Relaxed structures: NbOI2

Sheets with different numbers of (100) layers were taken from layered NbOI2, stacked as in the bulk. Indices refer to the conventional cell of the ordered crystal (C2). Each sheet stands free in vacuum, and its atoms and in-plane lattice relaxed.

NbOI2 (C2), relaxed in r2SCAN+rVV10 (our DFT code):
{"group": "C2", "cell": {"a": 15.345, "b": 3.896, "c": 7.528, "beta": 105.36}, "sites": [["I", "4c", 0.1275, 0.9954, 0.5677], ["I", "4c", 0.1546, 0.9996, 0.0856], ["Nb", "4c", 0.0005, 0.0324, 0.7924], ["O", "4c", 0.0008, 0.5034, 0.7877]]}

A sheet of NbOI2 (C2), 1 layer, relaxed in r2SCAN+D3(BJ) (our DFT code):
8
Lattice="3.9065 0 0 0 7.5195 0 0 0 17.5702" pbc="T T F"
I 0.001 0 6.487
I 0.023 3.76 6.904
O 1.945 1.593 8.785
Nb 3.771 1.562 8.785
O 1.945 5.927 8.785
Nb 3.771 5.958 8.785
I 0.023 3.76 10.666
I 0.001 0 11.083

A sheet of NbOI2 (C2), 1 layer, relaxed in r2SCAN+rVV10 (our DFT code):
8
Lattice="3.8983 0 0 0 7.5113 0 0 0 17.5702" pbc="T T F"
I 3.898 0 6.487
I 0.02 3.756 6.905
O 1.937 1.59 8.785
Nb 3.77 1.559 8.785
O 1.937 5.921 8.785
Nb 3.77 5.952 8.785
I 0.02 3.756 10.665
I 3.898 0 11.083

A sheet of NbOI2 (C2), 1 layer, relaxed in LDA (SIESTA) (doubtful):
8
Lattice="3.8336 0 0 0 7.4014 0 0 0 17.5702" pbc="T T F"
I 3.805 0 6.507
I 3.806 3.701 6.922
Nb 3.802 1.542 8.785
O 1.887 1.571 8.785
O 1.887 5.831 8.785
Nb 3.802 5.859 8.785
I 3.806 3.701 10.648
I 3.805 0 11.063

A sheet of NbOI2 (C2), 2 layers, relaxed in r2SCAN+D3(BJ) (our DFT code):
16
Lattice="3.9049 0 0 0 7.5234 0 0 0 24.8733" pbc="T T F"
I 0 7.522 6.415
I 0.024 3.755 6.831
O 1.944 1.592 8.72
Nb 3.771 1.558 8.715
O 1.942 5.921 8.71
Nb 3.769 5.954 8.708
I 0.02 3.762 10.598
I 0.005 7.507 11
I 1.958 2.041 13.873
I 1.973 5.786 14.275
O 3.896 0.432 16.153
Nb 1.818 0.467 16.159
Nb 1.816 3.593 16.166
O 3.895 3.626 16.163
I 1.976 5.793 18.042
I 1.952 2.026 18.458

A sheet of NbOI2 (C2), 2 layers, relaxed in r2SCAN+rVV10 (our DFT code):
16
Lattice="3.8971 0 0 0 7.5183 0 0 0 24.8733" pbc="T T F"
I 3.895 7.516 6.428
I 0.021 3.75 6.845
O 1.937 1.589 8.733
Nb 3.771 1.554 8.727
O 1.935 5.917 8.723
Nb 3.769 5.95 8.72
I 0.018 3.759 10.612
I 0.004 7.5 11.014
I 1.952 2.041 13.859
I 1.966 5.782 14.261
O 3.885 0.434 16.14
Nb 1.822 0.468 16.146
Nb 1.82 3.591 16.153
O 3.884 3.624 16.151
I 1.97 5.791 18.028
I 1.946 2.025 18.445

A sheet of NbOI2 (C2), 2 layers, relaxed in LDA (SIESTA) (doubtful):
16
Lattice="3.8352 0 0 0 7.417 0 0 0 24.8733" pbc="T T F"
I 3.807 7.411 6.573
I 3.808 3.694 6.988
O 1.887 5.826 8.846
Nb 3.802 5.859 8.844
Nb 3.803 1.534 8.854
O 1.887 1.567 8.862
I 3.808 3.704 10.718
I 3.807 7.391 11.121
I 1.89 2.022 13.752
I 1.89 5.708 14.155
O 3.805 0.429 16.012
Nb 1.886 0.461 16.02
Nb 1.885 3.553 16.03
O 3.805 3.586 16.027
I 1.891 5.718 17.885
I 1.89 2.002 18.3

A sheet of NbOI2 (C2), 3 layers, relaxed in r2SCAN+D3(BJ) (our DFT code):
24
Lattice="3.9046 0 0 0 7.5248 0 0 0 32.1765" pbc="T T F"
I 3.904 7.522 6.353
I 0.024 3.754 6.769
O 1.942 5.921 8.647
Nb 3.769 5.954 8.645
O 1.944 1.591 8.658
Nb 3.771 1.557 8.652
I 0.02 3.762 10.536
I 0.005 7.507 10.938
I 1.956 2.04 13.801
I 1.974 5.779 14.202
O 3.895 0.423 16.078
Nb 1.817 0.46 16.081
Nb 1.817 3.589 16.095
O 3.895 3.626 16.098
I 1.974 5.794 17.975
I 1.956 2.009 18.375
I 0.005 4.067 21.239
I 0.02 0.287 21.641
O 1.943 2.458 23.519
Nb 3.771 2.492 23.524
Nb 3.769 5.62 23.532
O 1.942 5.653 23.529
I 0.024 0.295 25.408
I 3.904 4.052 25.824

A sheet of NbOI2 (C2), 3 layers, relaxed in PBE+D3(BJ) (our DFT code):
24
Lattice="3.8911 0 0 0 7.5064 0 0 0 32.1765" pbc="T T F"
I 3.883 0.011 6.476
I 0.013 3.756 6.887
O 1.928 1.612 8.786
Nb 3.785 1.571 8.778
O 1.927 5.906 8.771
Nb 3.782 5.945 8.768
I 0.01 3.766 10.663
I 3.889 7.497 11.061
I 1.942 2.04 13.803
I 1.958 5.763 14.198
O 3.872 0.409 16.074
Nb 1.837 0.452 16.078
Nb 1.837 3.587 16.098
O 3.872 3.63 16.103
I 1.958 5.783 17.979
I 1.942 1.999 18.374
I 3.889 4.048 21.115
I 0.01 0.273 21.513
O 1.928 2.427 23.391
Nb 3.785 2.468 23.399
O 1.927 5.639 23.405
Nb 3.782 5.6 23.408
I 0.013 0.283 25.289
I 3.883 4.028 25.701

A sheet of NbOI2 (C2), 3 layers, relaxed in r2SCAN+rVV10 (our DFT code):
24
Lattice="3.8965 0 0 0 7.5201 0 0 0 32.1765" pbc="T T F"
I 3.894 7.516 6.368
I 0.021 3.75 6.785
O 1.936 1.588 8.673
Nb 3.771 1.553 8.667
O 1.935 5.917 8.663
Nb 3.769 5.95 8.66
I 0.017 3.758 10.552
I 0.003 7.5 10.954
I 1.95 2.039 13.799
I 1.967 5.775 14.2
O 3.884 0.424 16.078
Nb 1.821 0.46 16.081
Nb 1.821 3.586 16.096
O 3.884 3.623 16.099
I 1.967 5.791 17.976
I 1.95 2.008 18.377
I 0.003 4.066 21.222
I 0.017 0.288 21.624
O 1.936 2.459 23.504
Nb 3.771 2.493 23.509
O 1.935 5.65 23.514
Nb 3.769 5.617 23.516
I 0.021 0.297 25.391
I 3.894 4.051 25.808

A sheet of NbOI2 (C2), 3 layers, relaxed in LDA (SIESTA) (doubtful):
24
Lattice="3.8368 0 0 0 7.423 0 0 0 32.1765" pbc="T T F"
I 3.808 7.413 6.646
I 3.808 3.693 7.061
Nb 3.807 1.531 8.925
O 1.889 1.564 8.934
O 1.889 5.827 8.918
Nb 3.806 5.86 8.915
I 3.808 3.704 10.789
I 3.808 7.392 11.192
I 1.889 2.017 13.818
I 1.89 5.698 14.219
Nb 1.888 0.449 16.079
O 3.807 0.412 16.073
Nb 1.888 3.545 16.098
O 3.807 3.583 16.104
I 1.89 5.719 17.958
I 1.889 1.977 18.358
I 3.808 4.025 20.985
I 3.808 0.291 21.387
O 1.889 2.43 23.243
Nb 3.807 2.463 23.251
O 1.889 5.59 23.259
Nb 3.806 5.557 23.261
I 3.808 0.301 25.116
I 3.808 4.004 25.531
